Relaxed structures: MoN

In MoN, one Mo atom in 27 was replaced by Na or Mg. All runs used one cell of 54 atoms, in which the atoms and the lattice relaxed.

MoN (P-6m2), relaxed in r2SCAN+D3(BJ)-ATM:
{"group": "P-6m2", "cell": {"a": 2.854, "c": 2.839}, "sites": [["Mo", "1e", "2/3", "1/3", 0], ["N", "1b", 0, 0, 0.5]]}

Na substituting for Mo in MoN (P-6m2), 1 in 27, relaxed in r2SCAN:
{"group": "P-6m2", "cell": {"a": 8.595, "c": 8.512}, "sites": [["Mo", "1c", "1/3", "2/3", 0], ["Mo", "1e", "2/3", "1/3", 0], ["Mo", "2g", 0, 0, 0.3307], ["Mo", "2h", "1/3", "2/3", 0.3324], ["Mo", "2i", "2/3", "1/3", 0.3345], ["Mo", "6l", 0.3385, 0.0009, 0], ["Mo", "12o", 0.3339, 0.0008, 0.3339], ["N", "3k", 0.2224, 0.4448, 0.5], ["N", "3k", 0.2228, 0.1114, 0.5], ["N", "3k", 0.5556, 0.1111, 0.5], ["N", "6n", 0.2219, 0.4437, 0.1648], ["N", "6n", 0.2281, 0.1141, 0.1771], ["N", "6n", 0.5566, 0.1131, 0.1704], ["Na", "1a", 0, 0, 0]]}

Na substituting for Mo in MoN (P-6m2), 1 in 27, relaxed in PBEsol:
{"group": "P-6m2", "cell": {"a": 8.545, "c": 8.461}, "sites": [["Mo", "1c", "1/3", "2/3", 0], ["Mo", "1e", "2/3", "1/3", 0], ["Mo", "2g", 0, 0, 0.3308], ["Mo", "2h", "1/3", "2/3", 0.3343], ["Mo", "2i", "2/3", "1/3", 0.3323], ["Mo", "6l", 0.0012, 0.3382, 0], ["Mo", "12o", 0.0006, 0.3339, 0.3339], ["N", "3k", 0.111, 0.5555, 0.5], ["N", "3k", 0.1114, 0.2228, 0.5], ["N", "3k", 0.4451, 0.2225, 0.5], ["N", "6n", 0.113, 0.5565, 0.1702], ["N", "6n", 0.1141, 0.2282, 0.1763], ["N", "6n", 0.4436, 0.2218, 0.1648], ["Na", "1a", 0, 0, 0]]}

Na substituting for Mo in MoN (P-6m2), 1 in 27, relaxed in r2SCAN+D3(BJ)-ATM:
{"group": "P-6m2", "cell": {"a": 8.576, "c": 8.498}, "sites": [["Mo", "1c", "1/3", "2/3", 0], ["Mo", "1e", "2/3", "1/3", 0], ["Mo", "2g", 0, 0, 0.3306], ["Mo", "2h", "1/3", "2/3", 0.3344], ["Mo", "2i", "2/3", "1/3", 0.3324], ["Mo", "6l", 0.0009, 0.3383, 0], ["Mo", "12o", 0.0008, 0.3339, 0.3339], ["N", "3k", 0.1111, 0.5556, 0.5], ["N", "3k", 0.1114, 0.2227, 0.5], ["N", "3k", 0.4449, 0.2224, 0.5], ["N", "6n", 0.1131, 0.5566, 0.1703], ["N", "6n", 0.114, 0.228, 0.1766], ["N", "6n", 0.4437, 0.2218, 0.1648], ["Na", "1a", 0, 0, 0]]}

Na substituting for Mo in MoN (P-6m2), 1 in 27, relaxed in HSE06:
{"group": "P-6m2", "cell": {"a": 8.532, "c": 8.448}, "sites": [["Mo", "1c", "1/3", "2/3", 0], ["Mo", "1e", "2/3", "1/3", 0], ["Mo", "2g", 0, 0, 0.3309], ["Mo", "2h", "1/3", "2/3", 0.3345], ["Mo", "2i", "2/3", "1/3", 0.3322], ["Mo", "6l", 0.0013, 0.3392, 0], ["Mo", "12o", 0.0009, 0.334, 0.334], ["N", "3k", 0.1114, 0.5557, 0.5], ["N", "3k", 0.1115, 0.2229, 0.5], ["N", "3k", 0.4445, 0.2223, 0.5], ["N", "6n", 0.1132, 0.5566, 0.1709], ["N", "6n", 0.1141, 0.2283, 0.1773], ["N", "6n", 0.4437, 0.2219, 0.1648], ["Na", "1a", 0, 0, 0]]}

Mg substituting for Mo in MoN (P-6m2), 1 in 27, relaxed in r2SCAN:
{"group": "P-6m2", "cell": {"a": 8.587, "c": 8.506}, "sites": [["Mg", "1a", 0, 0, 0], ["Mo", "1c", "1/3", "2/3", 0], ["Mo", "1e", "2/3", "1/3", 0], ["Mo", "2g", 0, 0, 0.3312], ["Mo", "2h", "1/3", "2/3", 0.3338], ["Mo", "2i", "2/3", "1/3", 0.3327], ["Mo", "6l", 0.0002, 0.3366, 0], ["Mo", "12o", 0.0003, 0.3331, 0.3335], ["N", "3k", 0.1109, 0.5554, 0.5], ["N", "3k", 0.1116, 0.2231, 0.5], ["N", "3k", 0.4446, 0.2223, 0.5], ["N", "6n", 0.1114, 0.2227, 0.1703], ["N", "6n", 0.1126, 0.5563, 0.1698], ["N", "6n", 0.444, 0.222, 0.165]]}

Mg substituting for Mo in MoN (P-6m2), 1 in 27, relaxed in PBEsol:
{"group": "P-6m2", "cell": {"a": 8.538, "c": 8.458}, "sites": [["Mg", "1a", 0, 0, 0], ["Mo", "1c", "1/3", "2/3", 0], ["Mo", "1e", "2/3", "1/3", 0], ["Mo", "2g", 0, 0, 0.3315], ["Mo", "2h", "1/3", "2/3", 0.3337], ["Mo", "2i", "2/3", "1/3", 0.3326], ["Mo", "6l", 0.0005, 0.3366, 0], ["Mo", "12o", 0.0002, 0.3332, 0.3335], ["N", "3k", 0.1108, 0.5554, 0.5], ["N", "3k", 0.1116, 0.2232, 0.5], ["N", "3k", 0.4448, 0.2224, 0.5], ["N", "6n", 0.1116, 0.2231, 0.1704], ["N", "6n", 0.1125, 0.5563, 0.1695], ["N", "6n", 0.4438, 0.2219, 0.165]]}

Mg substituting for Mo in MoN (P-6m2), 1 in 27, relaxed in r2SCAN+D3(BJ)-ATM:
{"group": "P-6m2", "cell": {"a": 8.569, "c": 8.493}, "sites": [["Mg", "1a", 0, 0, 0], ["Mo", "1c", "1/3", "2/3", 0], ["Mo", "1e", "2/3", "1/3", 0], ["Mo", "2g", 0, 0, 0.3311], ["Mo", "2h", "1/3", "2/3", 0.3337], ["Mo", "2i", "2/3", "1/3", 0.3327], ["Mo", "6l", 0.0003, 0.3365, 0], ["Mo", "12o", 0.0003, 0.3331, 0.3335], ["N", "3k", 0.1109, 0.5555, 0.5], ["N", "3k", 0.1115, 0.223, 0.5], ["N", "3k", 0.4447, 0.2223, 0.5], ["N", "6n", 0.1113, 0.2226, 0.17], ["N", "6n", 0.1125, 0.5563, 0.1697], ["N", "6n", 0.4439, 0.222, 0.165]]}

Mg substituting for Mo in MoN (P-6m2), 1 in 27, relaxed in HSE06:
{"group": "P-6m2", "cell": {"a": 8.522, "c": 8.445}, "sites": [["Mg", "1a", 0, 0, 0], ["Mo", "1c", "1/3", "2/3", 0], ["Mo", "1e", "2/3", "1/3", 0], ["Mo", "2g", 0, 0, 0.3311], ["Mo", "2h", "1/3", "2/3", 0.3337], ["Mo", "2i", "2/3", "1/3", 0.3325], ["Mo", "6l", 0.0004, 0.3371, 0], ["Mo", "12o", 0.0003, 0.3331, 0.3337], ["N", "3k", 0.1111, 0.5556, 0.5], ["N", "3k", 0.1115, 0.2231, 0.5], ["N", "3k", 0.4448, 0.2224, 0.5], ["N", "6n", 0.1116, 0.2231, 0.1707], ["N", "6n", 0.1126, 0.5563, 0.1702], ["N", "6n", 0.4439, 0.222, 0.1648]]}
